Relaxed structures: Hg2BiCl

Hydrostatic pressure was applied to Hg2BiCl. The atoms and the lattice relaxed at each pressure.

Hg2BiCl (R3m), at 0.5 GPa, relaxed in PBE (GPAW):
{"group": "R3m", "cell": {"a": 4.942, "c": 21.068}, "sites": [["Bi", "3a", 0, 0, 0.6411], ["Cl", "3a", 0, 0, 0.1221], ["Hg", "3a", 0, 0, 0.5073], ["Hg", "3a", 0, 0, 0.9794]]}

Hg2BiCl (R3m), at 1 GPa, relaxed in PBE (GPAW):
{"group": "R3m", "cell": {"a": 4.921, "c": 20.679}, "sites": [["Bi", "3a", 0, 0, 0.3571], ["Cl", "3a", 0, 0, 0.8773], ["Hg", "3a", 0, 0, 0.0225], ["Hg", "3a", 0, 0, 0.4932]]}

Hg2BiCl (R3m), at 1.5 GPa, relaxed in PBE (GPAW) (doubtful):
{"group": "R3m", "cell": {"a": 4.901, "c": 20.224}, "sites": [["Bi", "3a", 0, 0, 0.6457], ["Cl", "3a", 0, 0, 0.1234], ["Hg", "3a", 0, 0, 0.5066], ["Hg", "3a", 0, 0, 0.9742]]}
